Relaxed structures: Cu2CdSnTe4

In Cu2CdSnTe4, every Sn atom was replaced by Ti or Pb. Each began in the structure of Cu2CdSnTe4, and the atoms and the lattice relaxed within its symmetry.

Cu2CdSnTe4 (I-42m), relaxed in N12 (VASP):
{"group": "I-42m", "cell": {"a": 6.235, "c": 12.292}, "sites": [["Cd", "2a", 0, 0, 0], ["Cu", "4d", 0, 0.5, 0.25], ["Sn", "2b", 0, 0, 0.5], ["Te", "8i", 0.2474, 0.2474, 0.6417]]}

Cu2CdSnTe4 (I-42m), relaxed in AM05 (SIESTA):
{"group": "I-42m", "cell": {"a": 6.274, "c": 12.357}, "sites": [["Cd", "2a", 0, 0, 0], ["Cu", "4d", 0, 0.5, 0.25], ["Sn", "2b", 0, 0, 0.5], ["Te", "8i", 0.2493, 0.2493, 0.6422]]}

Cu2CdTiTe4 (I-42m), relaxed in r2SCAN (VASP):
{"group": "I-42m", "cell": {"a": 6.163, "c": 12.203}, "sites": [["Cd", "2a", 0, 0, 0], ["Cu", "4d", 0, 0.5, 0.25], ["Te", "8i", 0.2355, 0.2355, 0.6357], ["Ti", "2b", 0, 0, 0.5]]}

Cu2CdTiTe4 (I-42m), relaxed in PBEsol (VASP):
{"group": "I-42m", "cell": {"a": 6.088, "c": 12.127}, "sites": [["Cd", "2a", 0, 0, 0], ["Cu", "4d", 0, 0.5, 0.25], ["Te", "8i", 0.2357, 0.2357, 0.6366], ["Ti", "2b", 0, 0, 0.5]]}

Cu2CdTiTe4 (I-42m), relaxed in N12 (VASP):
{"group": "I-42m", "cell": {"a": 6.122, "c": 12.153}, "sites": [["Cd", "2a", 0, 0, 0], ["Cu", "4d", 0, 0.5, 0.25], ["Te", "8i", 0.2344, 0.2344, 0.6352], ["Ti", "2b", 0, 0, 0.5]]}

Cu2CdTiTe4 (I-42m), relaxed in AM05 (SIESTA):
{"group": "I-42m", "cell": {"a": 6.151, "c": 12.197}, "sites": [["Cd", "2a", 0, 0, 0], ["Cu", "4d", 0, 0.5, 0.25], ["Te", "8i", 0.2353, 0.2353, 0.6351], ["Ti", "2b", 0, 0, 0.5]]}

Cu2CdPbTe4 (I-42m), relaxed in r2SCAN (VASP):
{"group": "I-42m", "cell": {"a": 6.3, "c": 12.553}, "sites": [["Cd", "2a", 0, 0, 0], ["Cu", "4d", 0, 0.5, 0.25], ["Pb", "2b", 0, 0, 0.5], ["Te", "8i", 0.2439, 0.2439, 0.1455]]}

Cu2CdPbTe4 (I-42m), relaxed in PBEsol (VASP):
{"group": "I-42m", "cell": {"a": 6.236, "c": 12.462}, "sites": [["Cd", "2a", 0, 0, 0], ["Cu", "4d", 0, 0.5, 0.25], ["Pb", "2b", 0, 0, 0.5], ["Te", "8i", 0.2424, 0.2424, 0.1466]]}

Cu2CdPbTe4 (I-42m), relaxed in N12 (VASP):
{"group": "I-42m", "cell": {"a": 6.283, "c": 12.459}, "sites": [["Cd", "2a", 0, 0, 0], ["Cu", "4d", 0, 0.5, 0.25], ["Pb", "2b", 0, 0, 0.5], ["Te", "8i", 0.2438, 0.2438, 0.1455]]}

Cu2CdPbTe4 (I-42m), relaxed in AM05 (SIESTA):
{"group": "I-42m", "cell": {"a": 6.322, "c": 12.514}, "sites": [["Cd", "2a", 0, 0, 0], ["Cu", "4d", 0, 0.5, 0.25], ["Pb", "2b", 0, 0, 0.5], ["Te", "8i", 0.242, 0.242, 0.1457]]}
